Ca2Mn3O5 (Cmmm)

The starting structure is that of Sr2Cu3O5 (Cmmm), with Cu replaced by Mn, and Sr replaced by Ca.

VASP relaxed the atoms and the lattice in PBE+U, with PBE PAW potentials (O, Ca_pv, Mn_pv), a 520 eV cutoff, Gaussian smearing of 0.05 eV, U = 3.9 eV on Mn d and 7×6×6 k-points along the computed cell's own vectors. r2SCAN was run once at that geometry, with no U, from the same starting spins. The spins are collinear and spin–orbit coupling is left out, so no moment has an orbital part. An atom's moment is the part within a sphere round it, so the atoms' moments needn't add up to the cell's. In a test, such moments on V to Ni lay typically 0.2 to 0.4 μB from measured ordered moments. In a test, a search of spin orders like the one below ended with antiparallel spins for three in four known antiferromagnets, and with parallel ones for seven in eight ferromagnets.

Computing times, on virtual CPUs of a shared server
Method | k-points | Work | Runs | Total CPU time
PBE+U (VASP) | 7×6×6 | 1 cell of 10 atoms, relaxed | 9 | 4.7 h
r2SCAN (VASP) | 7×6×6 | 1 cell of 10 atoms, fixed geometry | 1 | 33 min
A total includes any relaxation, mostly from another method's geometry, and further runs for band edges, spin states, other properties or references, whose cells and meshes can differ.

A machine-learned potential finds that the relaxed structure, once disturbed, distorts and gains about 218 meV per atom or more. In a metal, r2SCAN tends to overstate moments. The PBE+U formation energy is against the pure elements, each relaxed by the same method but with no U on Mn. It includes the fitted corrections of Wang et al. (2021) that the Materials Project uses: −0.687 eV for each O and −1.668 eV for each Mn. In a test on known compounds, such values lay typically 0.05 eV per atom from measured enthalpies, and over 0.18 in one case of ten. It doesn't show whether the crystal is stable against other compounds.

Property | Method and value
Net spin moment of the 10-atom cell | PBE+U gives 13.96 μB, r2SCAN gives 12.35 μB
Formation energy | PBE+U gives −2.268 eV/atom
Volume | PBE+U gives 13.55 Å³ per atom

In PBE+U the state given has parallel spins, and no gap or one of under 0.1 eV. Its spins started with sizes of 5 μB on Mn. The crystal was first relaxed from a start with parallel spins, and two other patterns of signs were then tried at that geometry. The first state is the one given. The nearest other had antiparallel spins that cancel, and lay 32 meV per atom of Mn above it. An order that wasn't tried may lie lower. The relaxation kept the symmetry of the atoms and their starting spins. Any distortions of under 0.02 Å were then averaged out. r2SCAN reached another spin state than PBE+U did.

The crystal is orthorhombic (Cmmm). Its 10-atom cell in fractional coordinates:
a, b, c = 3.27, 4.089, 10.335 Å; α, β, γ = 78.59°, 90°, 90°
O 0 0.3043 0.3915
O 0 0.6957 0.6085
O 0 0.0978 0.8045
O 0 0.9022 0.1955
O 0 0.5 0
Ca 0.5 0.4035 0.193
Ca 0.5 0.5965 0.807
Mn 0 0.8011 0.3978
Mn 0 0.1989 0.6022
Mn 0 0 0

Spin moments in μB, in the same order of atoms:
PBE+U: 0.08 0.08 0.02 0.02 −0.01 0.00 0.00 4.48 4.48 4.11
r2SCAN: 0.06 0.06 0.02 0.02 0.02 0.00 0.00 3.99 3.99 3.74